Relaxed structures: MgZnO2

The amount of In in MgZnO2 was varied, by putting it in place of one Zn atom in cells of 40 and 16 atoms. In each cell the atoms and the lattice relaxed.

In substituting for Zn in MgZnO2 (P4/mmm), 10% In, relaxed in PBE (VASP):
{"group": "I4/m", "cell": {"a": 9.712, "c": 8.672}, "sites": [["In", "2a", 0, 0, 0], ["Mg", "4d", 0, 0.5, 0.25], ["Mg", "16i", 0.1017, 0.2035, 0.2541], ["O", "4c", 0, 0.5, 0], ["O", "4e", 0, 0, 0.2535], ["O", "8h", 0.1, 0.2001, 0.5], ["O", "8h", 0.1018, 0.2028, 0], ["O", "16i", 0.0994, 0.7006, 0.2496], ["Zn", "2b", 0, 0, 0.5], ["Zn", "8h", 0.0989, 0.7007, 0.5], ["Zn", "8h", 0.1001, 0.6954, 0]]}

In substituting for Zn in MgZnO2 (P4/mmm), 25% In, relaxed in PBE (VASP):
{"group": "I4/mmm", "cell": {"a": 6.226, "c": 8.815}, "sites": [["In", "2a", 0, 0, 0], ["Mg", "8f", 0.25, 0.25, 0.25], ["O", "4d", 0, 0.5, 0.25], ["O", "4e", 0, 0, 0.2535], ["O", "8h", 0.2451, 0.2451, 0.5], ["Zn", "2b", 0, 0, 0.5], ["Zn", "4c", 0, 0.5, 0]]}
